Computed properties of Mo4CuPt3 (Amm2)

Mo4CuPt3 was derived from Mo4IrPt3 (Amm2; itself made from MoPt by substitution) by replacing Ir by Cu.

Method
The DFT code relaxed the cell in r2SCAN, with the DFT code's soft PAW datasets, plane waves to 500 eV, Gaussian smearing of 0.1 eV. A copy was also relaxed with the hybrid HSE06.

Computing times, on virtual CPUs of a shared AMD EPYC server
Method | k-points | One run
r2SCAN | 14×6×6 | 1.8 min on 1 CPU
r2SCAN+SOC | 14×6×6 | 2.7 min on 2 CPUs
HSE06 | 11×5×5 | 1.9 min on 6 CPUs
HSE03+SOC | 11×5×5 | 4 min on 16 CPUs
One run is the wall time to compute the 8-atom cell from scratch, at fixed geometry with those k-points, plus any analysis of its bands, orbitals and charges, which differs between methods.

The resistivity is only the part that phonons cause in a perfect, ordered crystal, by the Boltzmann equation with harmonic phonons and no thermal expansion. In tests, half of 74 compounds measured 1.1 to 2 times r2SCAN's value, or 1.2 to 2.1 times PBEsol's, in part from their defects. A quarter measured more, carbides often several times as much, and a few about a third less than was computed. Spin-orbit coupling is left out, and can matter with Pt: in tests with Ta, W, Re, Ir and Pt, leaving it out put the resistivity 4 to 36% low. The mean over directions is the inverse of the mean conductivity, and is near a polycrystal's value. HSE06 tends to make a metal's bands too wide and its moments too large, so a GGA is often nearer to measurement.

Structure
The crystal is orthorhombic (Amm2). Its primitive cell in fractional coordinates:
a, b, c = 2.714, 6.622, 6.622 Å; α, β, γ = 84.31°, 90°, 90°
Mo 0 0.7037 0.208
Mo 0 0.7942 0.7942
Mo 0 0.208 0.7037
Mo 0 0.2987 0.2987
Cu 0.5 0.5449 0.5449
Pt 0.5 0.9482 0.4574
Pt 0.5 0.4574 0.9482
Pt 0.5 0.0448 0.0448

Stability
At 0 K, r2SCAN finds no imaginary vibration in a supercell of 160 atoms.

Properties
Method | Formation energy (eV/atom) | Volume per atom (Å³) | Resistivity from phonons at 300 K (mean over directions), in μΩ cm
r2SCAN | −0.197 | 14.80 | 28.2
HSE06 | −0.192 | 14.63 | n/a

It has no band gap in r2SCAN, and the states at the Fermi level are mainly Mo d and Pt d. It has none in HSE06 or HSE03+SOC either.